Relaxed structures: MgZn2O3

A uniaxial stress strained MgZn2O3 along [1-100]. Positive strain is tensile. The atoms and the rest of the lattice relaxed, so that the only stress is the imposed one.

MgZn2O3 (P3m1), -1% uniaxial strain along [1-100], relaxed in PBEsol (VASP):
{"group": "Cm", "cell": {"a": 5.584, "b": 3.27, "c": 15.543, "beta": 90.02}, "sites": [["Mg", "2a", 0.0007, 0, 0.168], ["Mg", "2a", 0.0009, 0, 0.8355], ["O", "2a", 0.0014, 0, 0.3721], ["O", "2a", 0.0017, 0, 0.0404], ["O", "2a", 0.0017, 0, 0.7078], ["O", "2a", 0.1648, 0.5, 0.5395], ["O", "2a", 0.1652, 0.5, 0.2049], ["O", "2a", 0.1653, 0.5, 0.8724], ["Zn", "2a", 0.0006, 0, 0.4999], ["Zn", "2a", 0.1656, 0.5, 0.3322], ["Zn", "2a", 0.1659, 0.5, 0.9995], ["Zn", "2a", 0.166, 0.5, 0.6671]]}

MgZn2O3 (P3m1), -2% uniaxial strain along [1-100], relaxed in PBEsol (VASP):
{"group": "Cm", "cell": {"a": 5.527, "b": 3.286, "c": 15.586, "beta": 90.04}, "sites": [["Mg", "2a", 0.0014, 0, 0.1678], ["Mg", "2a", 0.0017, 0, 0.8353], ["O", "2a", 0.0032, 0, 0.3723], ["O", "2a", 0.0035, 0, 0.0406], ["O", "2a", 0.0036, 0, 0.7081], ["O", "2a", 0.163, 0.5, 0.5397], ["O", "2a", 0.1635, 0.5, 0.2051], ["O", "2a", 0.1638, 0.5, 0.8726], ["Zn", "2a", 0.0014, 0, 0.4997], ["Zn", "2a", 0.1647, 0.5, 0.332], ["Zn", "2a", 0.165, 0.5, 0.9992], ["Zn", "2a", 0.1652, 0.5, 0.6669]]}

MgZn2O3 (P3m1), -3% uniaxial strain along [1-100], relaxed in PBEsol (VASP):
{"group": "Cm", "cell": {"a": 5.471, "b": 3.302, "c": 15.622, "beta": 90.06}, "sites": [["Mg", "2a", 0.002, 0, 0.1677], ["Mg", "2a", 0.0026, 0, 0.8351], ["O", "2a", 0.0048, 0, 0.3726], ["O", "2a", 0.0054, 0, 0.0409], ["O", "2a", 0.0059, 0, 0.7083], ["O", "2a", 0.1612, 0.5, 0.5399], ["O", "2a", 0.1616, 0.5, 0.2053], ["O", "2a", 0.1622, 0.5, 0.8727], ["Zn", "2a", 0.0023, 0, 0.4994], ["Zn", "2a", 0.1634, 0.5, 0.3318], ["Zn", "2a", 0.1641, 0.5, 0.999], ["Zn", "2a", 0.1646, 0.5, 0.6667]]}

MgZn2O3 (P3m1), -3% uniaxial strain along [1-100], other dimensions held, relaxed in PBEsol (VASP):
{"group": "Cm", "cell": {"a": 5.471, "b": 3.256, "c": 15.497, "beta": 90.0}, "sites": [["Mg", "2a", 0.0014, 0, 0.8324], ["Mg", "2a", 0.0018, 0, 0.1648], ["O", "2a", 0.0033, 0, 0.6275], ["O", "2a", 0.0037, 0, 0.9591], ["O", "2a", 0.0041, 0, 0.2915], ["O", "2a", 0.1628, 0.5, 0.46], ["O", "2a", 0.1631, 0.5, 0.7949], ["O", "2a", 0.1635, 0.5, 0.1274], ["Zn", "2a", 0.0017, 0, 0.5005], ["Zn", "2a", 0.1644, 0.5, 0.6683], ["Zn", "2a", 0.1649, 0.5, 0.0009], ["Zn", "2a", 0.1653, 0.5, 0.3332]]}
